Crystal record: ZrTi4Nb3N8 (R3m)

The starting structure is that of TiN (Fm-3m), with 1/8 of the Ti replaced by Zr and 3/8 of the Ti replaced by Nb in one ordered arrangement.

Method
The geometry is from LDA (420 eV cutoff) under symmetry constraints. Values from the machine-learned potential PET-OMAD-S and r2SCAN follow a separate relaxation.

Computing times, on virtual CPUs of a shared Intel Xeon (Granite Rapids) server
Method | k-points | One run
LDA | 11×11×11 | 3.9 min on 2 CPUs
r2SCAN | 11×11×11 | 2.1 min on 4 CPUs
PET-OMAD-S | n/a | under 1 s on 1 CPU
One run is the wall time to compute the 16-atom cell from scratch, at fixed geometry with those k-points, plus any analysis of its bands, orbitals and charges, which differs between methods.

A machine-learned potential finds that this structure, once disturbed, distorts and gains at least 6 meV per atom. The density of states is a broadened average over interpolated bands, and can be 20% or more from the value at the Fermi level itself. The k-mesh alone can make changes of about 3% in the density of states, so its trend here is hardly resolved.

Structure
Trigonal, R3m (No. 160, hexagonal axes), with a = 3.024 Å, c = 59.736 Å
N 3a (0, 0, 0.6847), 3a (0, 0, 0.0642), 3a (0, 0, 0.4410), 3a (0, 0, 0.8135), 3a (0, 0, 0.1861), 3a (0, 0, 0.5631), 3a (0, 0, 0.9353), 3a (0, 0, 0.3122)
Ti 3a (0, 0, 0.9986), 3a (0, 0, 0.1266), 3a (0, 0, 0.5001), 3a (0, 0, 0.2493)
Zr 3a (0, 0, 0.3745)
Nb 3a (0, 0, 0.7525), 3a (0, 0, 0.8745), 3a (0, 0, 0.6238)

Properties
Formation energy (eV/atom): LDA gives −1.856, PET-OMAD-S gives −1.664
Volume per atom (Å³): LDA gives 9.86, PET-OMAD-S gives 10.06, r2SCAN gives 10.27
Bulk modulus (GPa): PET-OMAD-S gives 267
Density of states within 0.4 eV of E_F (states/eV per atom): LDA gives 0.39, r2SCAN gives 0.40

It has no band gap in LDA, and the states at the Fermi level are mainly Ti d and Nb d.

Stability
At 0 K, PET-OMAD-S finds it unstable, with imaginary vibration in a supercell of 64 atoms (down to 237i cm⁻¹).